WMoTeS2Se (Pm)

WMoTeS2Se was modelled from WMoS3Se (R3m; itself made from MoS2 by substitution) by replacing 33.3% of the S by Te in an ordered pattern.

Structure relaxed by r2SCAN+rVV10 in our DFT code. Also run on that structure: the hybrid HSE06 (our DFT code). Relaxed separately: rVV10 (our DFT code).

Computing times, on virtual CPUs of a shared AMD EPYC server
Method | k-points | One run
r2SCAN+rVV10 (our DFT code) | 8×5×2 | 96 s on 1 CPU
rVV10 (our DFT code) | 8×5×2 | 74 s on 1 CPU
GLLB-SC (GPAW) | 8×5×2 | not given
HSE06 (our DFT code) | 5×3×1 | 58 s on 1 CPU
DD-r2SCANH (our DFT code) | 5×3×1 | 78 s on 1 CPU
PBEsol+DMFT (w2dynamics) | 10×6×4 | not given
One run is the wall time to compute the 12-atom cell from scratch, at fixed geometry with those k-points, plus any analysis of its bands, orbitals and charges, which differs between methods. One run of DD-r2SCANH (our DFT code) leaves out the run for its permittivity. DMFT's k-points and times are for primitive cells, which can have fewer atoms, and one run covers its bands and all the iterations of its loop.

Spin-orbit coupling is left out of the properties listed below, though the crystal holds Te and W. The formation energy's elemental references include the S8 molecule.

The crystal is monoclinic (Pm). Its primitive cell in POSCAR format:
WMoTeS2Se
1.0
3.2929 0 0
0 -5.6749 0.0222
0 1.9514 -13.3711
Te S Se Mo W
2 4 2 2 2
Direct
0 0.7146 0.1345
0 0.2178 0.6441
0.5 0.2049 0.1054
0.5 0.1195 0.8758
0 0.6274 0.8806
0.5 0.7072 0.6148
0 0.1265 0.3798
0.5 0.6188 0.375
0.5 0.9934 0.5013
0 0.5074 0.5023
0 0.0044 0.9918
0.5 0.4901 0.9906

Band gap (eV): r2SCAN+rVV10 gives 0.91, HSE06 gives 1.29, rVV10 gives 0.72
Formation energy (eV/atom): r2SCAN+rVV10 gives −0.717, rVV10 gives −0.602
Volume per atom (Å³): r2SCAN+rVV10 gives 20.81, rVV10 gives 21.40
Bulk modulus (GPa): rVV10 gives 48
Harmonic-mean electron mass (m_e): r2SCAN+rVV10 gives 0.630, rVV10 gives 0.654
Harmonic-mean hole mass (m_e): r2SCAN+rVV10 gives 1.07, rVV10 gives 1.10

In r2SCAN+rVV10 the gap is indirect; the valence edge is mainly W d, S p and Mo d; the conduction edge is mainly W d and Mo d. Dynamical mean-field theory (PBEsol+DMFT in w2dynamics; U = 3.2 eV and J = 0.53 eV on Mo d; a static U of 3 eV on S p and 3 eV on Se p and 2 eV on Te p) describes the paramagnet at 600 K. Such results depend on U and J, and a gap is typically 0.6 eV off. The paramagnet is an insulator, whose states are 45% Mo d just below the gap and 47% just above. It has a gap of about 0.8 eV and no large unscreened d moment.

At 0 K, r2SCAN+rVV10 finds no imaginary vibration at the zone centre. Its r2SCAN+rVV10 energy of mixing from WMoS3Se and WMoTe3Se in the R3m structure is +7 meV/atom.